Relaxed structures: MgTiPdIn

One point defect at a time was put into MgTiPdIn: Mg vacancy; In vacancy; Ti-on-In antisite. The perfect cell has 32 atoms. Its lattice was held, and the atoms relaxed.

MgTiPdIn (P4mm), relaxed in r2SCAN:
{"group": "P4mm", "cell": {"a": 3.094, "c": 7.578}, "sites": [["In", "1b", 0.5, 0.5, 0.3054], ["Mg", "1a", 0, 0, 0.0017], ["Pd", "1b", 0.5, 0.5, 0.7791], ["Ti", "1a", 0, 0, 0.5715]]}

MgTiPdIn (P4mm), relaxed in PBEsol:
{"group": "P4mm", "cell": {"a": 3.063, "c": 7.592}, "sites": [["In", "1b", 0.5, 0.5, 0.3062], ["Mg", "1a", 0, 0, 0.0023], ["Pd", "1b", 0.5, 0.5, 0.7782], ["Ti", "1a", 0, 0, 0.571]]}

A neutral Mg vacancy in MgTiPdIn (P4mm), 32-atom cell, relaxed in r2SCAN:
{"group": "I4mm", "cell": {"a": 8.752, "c": 15.156}, "sites": [["In", "8d", 0, 0.2476, 0.8481], ["In", "8d", 0, 0.251, 0.3473], ["Mg", "2a", 0, 0, 0.4958], ["Mg", "4b", 0, 0.5, 0.4979], ["Mg", "8c", 0.2383, 0.2383, 0.999], ["Pd", "8d", 0, 0.248, 0.6067], ["Pd", "8d", 0, 0.2536, 0.1159], ["Ti", "2a", 0, 0, 0.2142], ["Ti", "2a", 0, 0, 0.7125], ["Ti", "4b", 0, 0.5, 0.2133], ["Ti", "8c", 0.2477, 0.2477, 0.7144]]}

A neutral Mg vacancy in MgTiPdIn (P4mm), 32-atom cell, relaxed in PBEsol:
{"group": "I4mm", "cell": {"a": 8.664, "c": 15.184}, "sites": [["In", "8d", 0, 0.2477, 0.8474], ["In", "8d", 0, 0.2512, 0.3467], ["Mg", "2a", 0, 0, 0.4957], ["Mg", "4b", 0, 0.5, 0.498], ["Mg", "8c", 0.237, 0.237, 0.9988], ["Pd", "8d", 0, 0.2484, 0.6076], ["Pd", "8d", 0, 0.2522, 0.1162], ["Ti", "2a", 0, 0, 0.2149], ["Ti", "2a", 0, 0, 0.7128], ["Ti", "4b", 0, 0.5, 0.2133], ["Ti", "8c", 0.2477, 0.2477, 0.7144]]}

A neutral In vacancy in MgTiPdIn (P4mm), 32-atom cell, relaxed in r2SCAN:
{"group": "I4mm", "cell": {"a": 8.752, "c": 15.156}, "sites": [["In", "2a", 0, 0, 0.8483], ["In", "4b", 0, 0.5, 0.3466], ["In", "8c", 0.2413, 0.2413, 0.3478], ["Mg", "8d", 0, 0.2477, 0.497], ["Mg", "8d", 0, 0.2514, 0.9978], ["Pd", "2a", 0, 0, 0.1118], ["Pd", "2a", 0, 0, 0.6123], ["Pd", "4b", 0, 0.5, 0.1121], ["Pd", "8c", 0.2499, 0.2499, 0.6103], ["Ti", "8d", 0, 0.2479, 0.2145], ["Ti", "8d", 0, 0.249, 0.7157]]}

A neutral In vacancy in MgTiPdIn (P4mm), 32-atom cell, relaxed in PBEsol:
{"group": "I4mm", "cell": {"a": 8.664, "c": 15.184}, "sites": [["In", "2a", 0, 0, 0.8485], ["In", "4b", 0, 0.5, 0.346], ["In", "8c", 0.2408, 0.2408, 0.3473], ["Mg", "8d", 0, 0.2477, 0.4971], ["Mg", "8d", 0, 0.2518, 0.9976], ["Pd", "2a", 0, 0, 0.1107], ["Pd", "2a", 0, 0, 0.6124], ["Pd", "4b", 0, 0.5, 0.1134], ["Pd", "8c", 0.2499, 0.2499, 0.1111], ["Ti", "8d", 0, 0.2476, 0.214], ["Ti", "8d", 0, 0.2484, 0.716]]}

A neutral Ti-on-In antisite in MgTiPdIn (P4mm), 32-atom cell, relaxed in r2SCAN:
{"group": "I4mm", "cell": {"a": 8.752, "c": 15.156}, "sites": [["In", "2a", 0, 0, 0.8493], ["In", "4b", 0, 0.5, 0.35], ["In", "8c", 0.24, 0.24, 0.3468], ["Mg", "8d", 0, 0.2457, 0.4973], ["Mg", "8d", 0, 0.2487, 0.999], ["Pd", "2a", 0, 0, 0.1156], ["Pd", "2a", 0, 0, 0.6084], ["Pd", "4b", 0, 0.5, 0.1047], ["Pd", "8c", 0.2494, 0.2494, 0.6133], ["Ti", "2a", 0, 0, 0.3342], ["Ti", "8d", 0, 0.2493, 0.7175], ["Ti", "8d", 0, 0.2522, 0.2141]]}

A neutral Ti-on-In antisite in MgTiPdIn (P4mm), 32-atom cell, relaxed in PBEsol:
{"group": "I4mm", "cell": {"a": 8.664, "c": 15.184}, "sites": [["In", "2a", 0, 0, 0.8488], ["In", "4b", 0, 0.5, 0.3492], ["In", "8c", 0.2407, 0.2407, 0.3465], ["Mg", "8d", 0, 0.2458, 0.497], ["Mg", "8d", 0, 0.249, 0.9991], ["Pd", "2a", 0, 0, 0.1153], ["Pd", "2a", 0, 0, 0.6096], ["Pd", "4b", 0, 0.5, 0.1064], ["Pd", "8c", 0.2495, 0.2495, 0.6135], ["Ti", "2a", 0, 0, 0.3327], ["Ti", "8d", 0, 0.2495, 0.7172], ["Ti", "8d", 0, 0.2514, 0.2147]]}
